Relaxed structures: Hf3SSe5

Biaxial strain was applied to Hf3SSe5 in the (0001) plane. Positive strain is tensile. The atoms and the rest of the lattice relaxed, so that the only stress is the imposed one.

Hf3SSe5 (R3), -1% biaxial strain in the (0001) plane, relaxed in r2SCAN+D3(BJ) (VASP):
{"group": "R3", "cell": {"a": 6.382, "c": 18.572}, "sites": [["Hf", "9b", 0.0035, 0.6668, 0.668], ["S", "3a", 0, 0, 0.0764], ["Se", "3a", 0, 0, 0.4193], ["Se", "3a", 0, 0, 0.7527], ["Se", "9b", 0.0005, 0.336, 0.9159]]}

Hf3SSe5 (R3), -1% biaxial strain in the (0001) plane, relaxed in rev-vdW-DF2 (VASP):
{"group": "R3", "cell": {"a": 6.367, "c": 18.474}, "sites": [["Hf", "9b", 0.0035, 0.6668, 0.6681], ["S", "3a", 0, 0, 0.0781], ["Se", "3a", 0, 0, 0.4213], ["Se", "3a", 0, 0, 0.7547], ["Se", "9b", 0.0005, 0.336, 0.9139]]}

Hf3SSe5 (R3), -1% biaxial strain in the (0001) plane, relaxed in optB88-vdW (CP2K):
{"group": "R3", "cell": {"a": 6.427, "c": 18.75}, "sites": [["Hf", "9b", 0.0001, 0.6704, 0.9986], ["S", "3a", 0, 0, 0.9237], ["Se", "3a", 0, 0, 0.2469], ["Se", "3a", 0, 0, 0.5803], ["Se", "9b", 0.0029, 0.334, 0.4178]]}

Hf3SSe5 (R3), -0.5% biaxial strain in the (0001) plane, relaxed in r2SCAN+D3(BJ) (VASP):
{"group": "R3", "cell": {"a": 6.415, "c": 18.534}, "sites": [["Hf", "9b", 0.0001, 0.6702, 0.9987], ["S", "3a", 0, 0, 0.9239], ["Se", "3a", 0, 0, 0.2476], ["Se", "3a", 0, 0, 0.581], ["Se", "9b", 0.0028, 0.3338, 0.4172]]}

Hf3SSe5 (R3), -0.5% biaxial strain in the (0001) plane, relaxed in rev-vdW-DF2 (VASP):
{"group": "R3", "cell": {"a": 6.399, "c": 18.435}, "sites": [["Hf", "9b", 0.0002, 0.6703, 0.9986], ["S", "3a", 0, 0, 0.9222], ["Se", "3a", 0, 0, 0.2456], ["Se", "3a", 0, 0, 0.579], ["Se", "9b", 0.0028, 0.3339, 0.4191]]}

Hf3SSe5 (R3), -0.5% biaxial strain in the (0001) plane, relaxed in optB88-vdW (CP2K):
{"group": "R3", "cell": {"a": 6.459, "c": 18.703}, "sites": [["Hf", "9b", 0.0039, 0.6668, 0.6681], ["S", "3a", 0, 0, 0.0761], ["Se", "3a", 0, 0, 0.4195], ["Se", "3a", 0, 0, 0.7528], ["Se", "9b", 0.0006, 0.3363, 0.9158]]}

Hf3SSe5 (R3), +0.5% biaxial strain in the (0001) plane, relaxed in r2SCAN+D3(BJ) (VASP):
{"group": "R3", "cell": {"a": 6.479, "c": 18.452}, "sites": [["Hf", "9b", 0.0038, 0.6668, 0.668], ["S", "3a", 0, 0, 0.0756], ["Se", "3a", 0, 0, 0.4185], ["Se", "3a", 0, 0, 0.7519], ["Se", "9b", 0.0004, 0.3362, 0.9166]]}

Hf3SSe5 (R3), +0.5% biaxial strain in the (0001) plane, relaxed in rev-vdW-DF2 (VASP):
{"group": "R3", "cell": {"a": 6.463, "c": 18.357}, "sites": [["Hf", "9b", 0.0038, 0.6668, 0.6681], ["S", "3a", 0, 0, 0.0772], ["Se", "3a", 0, 0, 0.4205], ["Se", "3a", 0, 0, 0.7539], ["Se", "9b", 0.0005, 0.3363, 0.9147]]}

Hf3SSe5 (R3), +0.5% biaxial strain in the (0001) plane, relaxed in optB88-vdW (CP2K):
{"group": "R3", "cell": {"a": 6.524, "c": 18.607}, "sites": [["Hf", "9b", 0.0005, 0.6707, 0.9986], ["S", "3a", 0, 0, 0.9244], ["Se", "3a", 0, 0, 0.2475], ["Se", "3a", 0, 0, 0.581], ["Se", "9b", 0.0031, 0.334, 0.4171]]}

Hf3SSe5 (R3), +1% biaxial strain in the (0001) plane, relaxed in r2SCAN+D3(BJ) (VASP):
{"group": "R3", "cell": {"a": 6.511, "c": 18.41}, "sites": [["Hf", "9b", 0.0039, 0.6668, 0.668], ["S", "3a", 0, 0, 0.0753], ["Se", "3a", 0, 0, 0.4183], ["Se", "3a", 0, 0, 0.7516], ["Se", "9b", 0.0004, 0.3363, 0.9169]]}

Hf3SSe5 (R3), +1% biaxial strain in the (0001) plane, relaxed in rev-vdW-DF2 (VASP):
{"group": "R3", "cell": {"a": 6.495, "c": 18.316}, "sites": [["Hf", "9b", 0.004, 0.6668, 0.6681], ["S", "3a", 0, 0, 0.0769], ["Se", "3a", 0, 0, 0.4202], ["Se", "3a", 0, 0, 0.7536], ["Se", "9b", 0.0005, 0.3364, 0.915]]}

Hf3SSe5 (R3), +1% biaxial strain in the (0001) plane, relaxed in optB88-vdW (CP2K):
{"group": "R3", "cell": {"a": 6.557, "c": 18.557}, "sites": [["Hf", "9b", 0.0041, 0.6671, 0.6681], ["S", "3a", 0, 0, 0.0753], ["Se", "3a", 0, 0, 0.4188], ["Se", "3a", 0, 0, 0.7523], ["Se", "9b", 0.0007, 0.3365, 0.9164]]}

Hf3SSe5 (R3), +1% biaxial strain in the (0001) plane, other dimensions held, relaxed in r2SCAN+D3(BJ) (VASP):
{"group": "R3", "cell": {"a": 6.511, "c": 18.494}, "sites": [["Hf", "9b", 0.0039, 0.6668, 0.668], ["S", "3a", 0, 0, 0.075], ["Se", "3a", 0, 0, 0.4179], ["Se", "3a", 0, 0, 0.7513], ["Se", "9b", 0.0004, 0.3363, 0.9172]]}

Hf3SSe5 (R3), +1% biaxial strain in the (0001) plane, other dimensions held, relaxed in rev-vdW-DF2 (VASP):
{"group": "R3", "cell": {"a": 6.495, "c": 18.396}, "sites": [["Hf", "9b", 0.0039, 0.6668, 0.6681], ["S", "3a", 0, 0, 0.0766], ["Se", "3a", 0, 0, 0.4199], ["Se", "3a", 0, 0, 0.7533], ["Se", "9b", 0.0005, 0.3363, 0.9153]]}

Hf3SSe5 (R3), +1% biaxial strain in the (0001) plane, other dimensions held, relaxed in optB88-vdW (CP2K):
{"group": "R3", "cell": {"a": 6.557, "c": 18.654}, "sites": [["Hf", "9b", 0.004, 0.6671, 0.6681], ["S", "3a", 0, 0, 0.0749], ["Se", "3a", 0, 0, 0.4185], ["Se", "3a", 0, 0, 0.7519], ["Se", "9b", 0.0006, 0.3365, 0.9168]]}
